Relaxed structures: CdSnGePAs

In CdSnGePAs, a fraction x of the Sn atoms was replaced by Pb. Every composition used one cell of 10 atoms with 2 of these sites, and the atoms and the lattice relaxed.

CdSnGePAs (P1), relaxed in r2SCAN+SOC (our DFT code):
10
Lattice="-3.7951 -5.0913 0.0009 4.0132 -5.0752 0.0141 -0.1383 2.5508 6.0739" pbc="T T T"
Cd -3.781 -5.074 0.002
Cd 0.123 -5.066 0.008
Sn -0.885 -3.269 1.974
Sn 3.019 -3.261 1.98
As 1.058 -1.495 2.044
As 1.167 -6.578 2.052
Ge 1.075 -5.735 4.379
P -0.867 -4.266 4.356
P 3.037 -4.258 4.362
Ge 0.966 -0.651 4.371

Cd2SnPbGe2P2As2 (P1), relaxed in PBEsol (our DFT code):
10
Lattice="-3.7665 -5.0656 -0.0125 4.0426 -5.094 -0.0319 -0.1784 2.5846 6.0352" pbc="T T T"
Cd -3.696 -5.045 0.034
Pb -0.961 -3.381 1.761
Sn 2.972 -3.216 1.915
As 1.004 -1.462 2.047
As 1.172 -6.533 2.05
P -0.907 -4.217 4.333
P 2.985 -4.2 4.334
Ge 1.017 -5.675 4.352
Ge 0.894 -0.571 4.353
Cd 0.371 -2.619 5.909

Cd2SnPbGe2P2As2 (P1), relaxed in vdW-DF2 (VASP):
10
Lattice="-3.9499 -5.3942 -0.027 4.2748 -5.4502 -0.0927 -0.2316 2.8014 6.4155" pbc="T T T"
Cd -3.78 -5.422 0.004
Pb -1.027 -3.5 1.885
Sn 3.126 -3.419 1.994
As 1.198 -6.961 2.137
As 1.063 -1.566 2.193
Ge 1.059 -6.009 4.539
P -0.947 -4.498 4.544
P 3.167 -4.48 4.518
Ge 0.908 -0.581 4.596
Cd 0.283 -2.765 6.254

Cd2SnPbGe2P2As2 (P1), relaxed in r2SCAN+SOC (our DFT code):
10
Lattice="-3.79 -5.128 -0.0268 4.0489 -5.1428 -0.0322 -0.1634 2.6214 6.0996" pbc="T T T"
Cd -3.722 -5.096 0.018
Pb -0.946 -3.357 1.818
Sn 3.006 -3.243 1.964
As 1.153 -6.593 2.054
As 1.035 -1.482 2.07
Ge 1.04 -5.739 4.358
P -0.904 -4.292 4.358
P 3.024 -4.256 4.367
Ge 0.914 -0.597 4.374
Cd 0.261 -2.616 5.975

Cd2SnPbGe2P2As2 (P1), relaxed in HSE06 (our DFT code):
10
Lattice="-3.783 -5.121 -0.038 4.0477 -5.1405 -0.0481 -0.1684 2.6349 6.1172" pbc="T T T"
Cd -3.719 -5.092 0.012
Pb -0.946 -3.342 1.809
As 1.159 -6.573 2.045
Sn 3.008 -3.23 1.964
As 1.038 -1.472 2.08
Ge 1.042 -5.72 4.347
P -0.903 -4.278 4.341
P 3.024 -4.244 4.36
Ge 0.912 -0.587 4.382
Cd 0.244 -2.618 5.973

Cd2SnPbGe2P2As2 (P1), relaxed in LDA (CP2K):
10
Lattice="-3.7286 -5.0187 -0.003 3.9911 -5.0388 -0.0211 -0.1728 2.5467 5.9875" pbc="T T T"
Cd -3.677 -4.979 0.043
Pb -0.938 -3.323 1.803
Sn 2.941 -3.196 1.924
As 1.147 -6.492 2.032
As 0.996 -1.466 2.014
Ge 1.018 -5.642 4.317
P -0.887 -4.188 4.303
P 2.965 -4.178 4.3
Ge 0.9 -0.591 4.3
Cd 0.298 -2.551 5.906

CdPbGePAs (P1), relaxed in r2SCAN (our DFT code):
10
Lattice="-3.766 -5.2012 -0.0959 4.0768 -5.2565 -0.112 -0.1846 2.7586 6.1627" pbc="T T T"
Pb -0.969 -3.31 1.796
Pb 2.952 -3.337 1.788
As 1.156 -6.648 2.017
As 1 -1.419 2.121
Ge 1.003 -5.752 4.294
P -0.926 -4.286 4.37
P 2.995 -4.314 4.362
Ge 0.848 -0.523 4.398
Cd -3.577 -2.566 5.983
Cd 0.344 -2.594 5.975

CdPbGePAs (P1), relaxed in PBEsol (our DFT code):
10
Lattice="-3.7633 -5.1285 -0.0588 4.0513 -5.1668 -0.0583 -0.1657 2.6643 6.0662" pbc="T T T"
Pb -0.97 -3.323 1.774
Pb 2.937 -3.343 1.775
As 1.142 -6.577 2.04
As 0.998 -1.429 2.099
Ge 0.974 -5.677 4.319
P -0.957 -4.215 4.366
P 2.95 -4.234 4.366
Ge 0.83 -0.529 4.377
Cd -3.499 -2.586 5.926
Cd 0.408 -2.605 5.926

CdPbGePAs (P1), relaxed in vdW-DF2 (VASP):
10
Lattice="-3.9226 -5.4553 -0.0945 4.3124 -5.5599 -0.1797 -0.2635 2.9373 6.492" pbc="T T T"
Pb 3.065 -3.5 1.847
Pb -1.052 -3.447 1.89
As 1.218 -7.008 2.086
As 1.023 -1.5 2.223
Ge 1.041 -6.026 4.47
P 3.16 -4.548 4.521
P -0.958 -4.495 4.563
Ge 0.846 -0.518 4.607
Cd -3.756 -2.669 6.305
Cd 0.362 -2.721 6.262

CdPbGePAs (P1), relaxed in r2SCAN+SOC (our DFT code):
10
Lattice="-3.7651 -5.1962 -0.079 4.0699 -5.2471 -0.0944 -0.1825 2.7348 6.1475" pbc="T T T"
Pb -0.961 -3.315 1.813
Pb 2.957 -3.341 1.805
As 1.155 -6.653 2.027
As 1.003 -1.431 2.114
Ge 1.006 -5.762 4.309
P -0.922 -4.296 4.372
P 2.996 -4.321 4.365
Ge 0.854 -0.54 4.396
Cd -3.601 -2.569 5.994
Cd 0.317 -2.594 5.987

CdPbGePAs (P1), relaxed in HSE06 (our DFT code):
10
Lattice="-3.7432 -5.202 -0.1143 4.0787 -5.2765 -0.1379 -0.1964 2.7899 6.1836" pbc="T T T"
Pb -0.953 -3.287 1.792
Pb 2.958 -3.324 1.78
As 1.181 -6.646 1.998
As 1.013 -1.407 2.125
Ge 1.016 -5.752 4.277
P -0.905 -4.284 4.343
P 3.006 -4.321 4.331
Ge 0.848 -0.512 4.403
Cd 0.306 -2.587 5.975
Cd -3.605 -2.55 5.987

CdPbGePAs (P1), relaxed in LDA (CP2K):
10
Lattice="-3.7326 -5.061 -0.025 4.0039 -5.088 -0.0456 -0.177 2.5989 6.007" pbc="T T T"
Pb -0.97 -3.287 1.81
Pb 2.899 -3.3 1.8
As 1.107 -6.529 2.028
As 0.971 -1.455 2.064
Ge 0.977 -5.629 4.286
P -0.937 -4.181 4.33
P 2.931 -4.195 4.32
Ge 0.841 -0.555 4.322
Cd -3.535 -2.524 5.934
Cd 0.333 -2.538 5.924
